Trigonal TiPt2Se3Te3 from first principles

This crystal was built from VPt2Se3Te3 (P3m1; itself made from PtSe2 by substitution) by replacing V by Ta, then replacing Ta by Ti.

Method
We optimised the atoms and lattice with plane-wave r2SCAN+rVV10 in VASP, keeping the symmetry. For comparison we relaxed it with rev-vdW-DF2 (VASP).

Computing times, on virtual CPUs of a shared Intel Xeon server
Method | k-points | One run
r2SCAN+rVV10 (VASP) | 10×10×2 | not given
rev-vdW-DF2 (VASP) | 10×10×2 | not given
mBEEF (VASP) | 10×10×2 | not given
PBEsol+DMFT (w2dynamics) | 10×10×2 | 11 min on 8 CPUs
One run is the wall time to compute the 9-atom cell from scratch, at fixed geometry with those k-points, plus any analysis of its bands, orbitals and charges, which differs between methods. DMFT's k-points and times are for primitive cells, which can have fewer atoms, and one run covers its bands and all the iterations of its loop.

The density of states is a broadened average over interpolated bands, and can be 20% or more from the value at the Fermi level itself.

Structure
{"space_group": "P3m1 (No. 156)", "abc_angstrom": [3.827, 3.827, 17.181], "angles": [90, 90, 120], "sites": [["Ti", "1a", 0, 0, 0.6806], ["Se", "1c", 0.6667, 0.3333, 0.2337], ["Se", "1b", 0.3333, 0.6667, 0.0932], ["Se", "1b", 0.3333, 0.6667, 0.7591], ["Te", "1c", 0.6667, 0.3333, 0.5794], ["Te", "1b", 0.3333, 0.6667, 0.3925], ["Te", "1c", 0.6667, 0.3333, 0.9345], ["Pt", "1a", 0, 0, 0.018], ["Pt", "1a", 0, 0, 0.309]]}

Properties
Formation energy (eV/atom): r2SCAN+rVV10 gives −0.627, rev-vdW-DF2 gives −0.533
Volume per atom (Å³): r2SCAN+rVV10 gives 24.21, rev-vdW-DF2 gives 23.67
Density of states at E_F (states/eV per atom): r2SCAN+rVV10 gives 0.36, rev-vdW-DF2 gives 0.46

It has no band gap in r2SCAN+rVV10. The hybrid HSE06 in the program VASP has no result, as it failed a test of convergence. Dynamical mean-field theory (PBEsol+DMFT in w2dynamics; U = 3.7 eV and J = 0.57 eV on Ti d; a static U of 3 eV on Se p and 2 eV on Te p) describes the paramagnet at 600 K. Such results depend on U and J, and some true Mott insulators stay metals. The paramagnet is a Fermi liquid. It has a mass enhancement of 1.2 and no large unscreened d moment.